Relaxed structures: In2GaAlS6

Films of In2GaAlS6 were cut with (010) or (110) faces. Each has the bulk's composition, and bare surfaces. Indices refer to the conventional cell of the ordered crystal (C2/c). The in-plane lattice was held at the bulk's, and all atoms relaxed.

In2GaAlS6 (C2/c), relaxed in PBEsol:
{"group": "C2/c", "cell": {"a": 11.419, "b": 15.608, "c": 5.845, "beta": 120.27}, "sites": [["Al", "4e", 0, 0.3261, 0.25], ["Ga", "4e", 0, 0.3201, 0.75], ["In", "8f", 0.1285, 0.0847, 0.5811], ["S", "8f", 0.1104, 0.4109, 0.1058], ["S", "8f", 0.1311, 0.0783, 0.141], ["S", "8f", 0.1355, 0.2521, 0.627]]}

In2GaAlS6 (C2/c), relaxed in r2SCAN+rVV10:
{"group": "C2/c", "cell": {"a": 11.468, "b": 15.579, "c": 5.804, "beta": 120.04}, "sites": [["Al", "4e", 0, 0.3275, 0.25], ["Ga", "4e", 0, 0.322, 0.75], ["In", "8f", 0.1285, 0.0852, 0.5867], ["S", "8f", 0.1116, 0.4117, 0.1082], ["S", "8f", 0.1296, 0.0788, 0.1375], ["S", "8f", 0.1335, 0.2531, 0.6258]]}

The (010) surface of In2GaAlS6 (C2/c), 7.8 Å film, relaxed in HSE06:
20
Lattice="9.9491 0.0441 0 -0.0294 6.005 0 0 0 18.3601" pbc="T T F"
S 8.948 0.045 6.44
S 0.987 3.002 6.44
S 6.166 3.055 6.511
S 3.739 5.996 6.511
In 1.301 0.592 6.923
In 8.633 2.454 6.923
Al 4.967 1.523 7.7
Ga 4.953 4.526 7.895
S 6.303 0.105 8.833
S 3.632 2.941 8.833
S 1.328 0.083 9.527
S 8.606 2.963 9.527
Ga -0.022 4.504 10.466
Al -0.007 1.501 10.66
In 6.276 0.614 11.437
In 3.659 2.432 11.437
S 1.191 3.033 11.85
S 8.714 6.018 11.85
S 3.973 0.023 11.92
S 5.961 3.024 11.92

The (010) surface of In2GaAlS6 (C2/c), 7.8 Å film, relaxed in PBEsol:
20
Lattice="9.8626 0.0012 0 -0.0541 5.8456 0 0 0 18.3601" pbc="T T F"
S 1.01 2.956 6.462
S 6.098 2.972 6.471
S 3.684 5.797 6.471
S 8.772 5.814 6.462
In 1.277 0.516 6.943
In 8.559 2.408 6.943
Al 4.918 1.462 7.702
Ga 4.891 4.385 7.894
S 6.308 0.083 8.832
S 3.528 2.841 8.832
S 1.376 0.083 9.528
S 8.459 2.842 9.528
Ga -0.041 4.384 10.466
Al -0.014 1.461 10.658
In 6.208 0.517 11.418
In 3.628 2.407 11.418
S 1.166 2.972 11.889
S 5.941 2.956 11.898
S 3.84 5.813 11.898
S 8.615 5.798 11.889

The (010) surface of In2GaAlS6 (C2/c), 7.8 Å film, relaxed in r2SCAN:
20
Lattice="9.954 0.0258 0 -0.04 5.9079 0 0 0 18.3601" pbc="T T F"
S 1.016 2.966 6.427
S 8.878 5.922 6.427
S 6.16 3.003 6.49
S 3.734 5.885 6.49
In 1.286 0.527 6.912
In 8.648 2.453 6.912
Al 4.967 1.49 7.704
Ga 4.947 4.444 7.883
S 6.319 0.09 8.844
S 3.615 2.89 8.844
S 1.342 0.077 9.516
S 8.592 2.902 9.516
Ga -0.03 4.431 10.477
Al -0.01 1.477 10.656
In 6.263 0.54 11.448
In 3.671 2.44 11.448
S 1.183 2.99 11.87
S 5.993 2.979 11.933
S 3.901 5.909 11.933
S 8.711 5.898 11.87

The (010) surface of In2GaAlS6 (C2/c), 7.8 Å film, relaxed in r2SCAN+rVV10:
20
Lattice="9.9236 0.0137 0 -0.0468 5.8106 0 0 0 18.3601" pbc="T T F"
S 1.033 2.927 6.434
S 8.821 5.802 6.434
S 6.138 2.953 6.475
S 3.715 5.776 6.475
In 1.273 0.472 6.916
In 8.627 2.447 6.916
Al 4.95 1.459 7.706
Ga 4.927 4.365 7.882
S 6.319 0.083 8.851
S 3.581 2.836 8.851
S 1.357 0.076 9.509
S 8.543 2.843 9.509
Ga -0.035 4.358 10.479
Al -0.012 1.453 10.654
In 6.235 0.479 11.444
In 3.665 2.44 11.444
S 1.176 2.946 11.885
S 5.995 2.934 11.926
S 3.859 5.795 11.926
S 8.677 5.783 11.885

The (110) surface of In2GaAlS6 (C2/c), 8.3 Å film, relaxed in HSE06:
20
Lattice="6.005 -0.0143 0 -2.9779 9.2961 0 0 0 20.6055" pbc="T T F"
S 2.833 8.133 6.521
S 2.68 4.2 6.755
In 0.62 7.925 7.338
S 2.81 0.805 7.767
In 0.47 0.445 8.224
Ga 4.185 4.226 8.348
Al 1.344 4.35 8.503
S -0.23 5.977 8.507
S -0.199 2.753 8.959
S 2.832 4.743 10.164
S 3.14 8.522 10.442
S 3.144 1.23 11.646
S 0.198 7.302 12.099
Al -1.377 8.929 12.103
Ga 1.787 9.039 12.258
In 2.476 3.538 12.381
S 0.135 3.178 12.839
In -0.652 5.354 13.268
S -2.713 9.079 13.85
S 3.139 5.132 14.085

The (110) surface of In2GaAlS6 (C2/c), 8.3 Å film, relaxed in PBEsol:
20
Lattice="5.8459 -0.0004 0 -2.8774 9.2314 0 0 0 20.6055" pbc="T T F"
S 2.868 8.064 6.49
S 2.566 4.173 6.86
In 0.644 7.864 7.318
S 2.814 0.873 7.631
In 0.477 0.51 8.162
Ga 4.066 4.224 8.456
Al 1.281 4.376 8.649
S -0.273 6.025 8.627
S -0.205 2.725 9.143
S 2.772 4.796 10.304
S 3.073 8.4 10.302
S 3.082 1.24 11.462
S 0.272 7.172 11.978
Al -1.282 8.821 11.956
Ga 1.779 8.972 12.149
In 2.399 3.455 12.444
S 0.063 3.092 12.975
In -0.645 5.333 13.287
S -2.567 9.024 13.745
S 2.977 5.132 14.115

The (110) surface of In2GaAlS6 (C2/c), 8.3 Å film, relaxed in r2SCAN:
20
Lattice="5.9081 -0.0082 0 -2.9203 9.3 0 0 0 20.6055" pbc="T T F"
S 2.893 8.163 6.46
S 2.664 4.242 6.819
In 0.682 7.925 7.305
S 2.865 0.826 7.766
In 0.503 0.489 8.183
Ga 4.158 4.259 8.415
Al 1.353 4.405 8.585
S -0.209 6.044 8.565
S -0.152 2.769 9.035
S 2.835 4.784 10.255
S 3.055 8.497 10.351
S 3.053 1.22 11.571
S 0.191 7.245 12.041
Al -1.372 8.884 12.02
Ga 1.731 9.022 12.19
In 2.399 3.5 12.422
S 0.037 3.164 12.839
In -0.7 5.365 13.3
S -2.682 9.047 13.786
S 2.996 5.118 14.146

The (110) surface of In2GaAlS6 (C2/c), 8.3 Å film, relaxed in r2SCAN+rVV10:
20
Lattice="5.8108 -0.004 0 -2.8658 9.2372 0 0 0 20.6055" pbc="T T F"
S 2.928 8.138 6.409
S 2.625 4.252 6.895
In 0.724 7.869 7.273
S 2.894 0.852 7.74
In 0.527 0.533 8.147
Ga 4.117 4.253 8.489
S -0.204 6.072 8.625
Al 1.347 4.43 8.681
S -0.117 2.759 9.135
S 2.976 8.404 10.254
S 2.826 4.794 10.352
S 2.974 1.206 11.47
Al -1.356 8.772 11.925
S 0.195 7.13 11.98
Ga 1.685 8.945 12.116
In 2.33 3.432 12.458
S -0.037 3.113 12.866
In -0.733 5.333 13.332
S -2.634 8.951 13.711
S 2.874 5.06 14.197
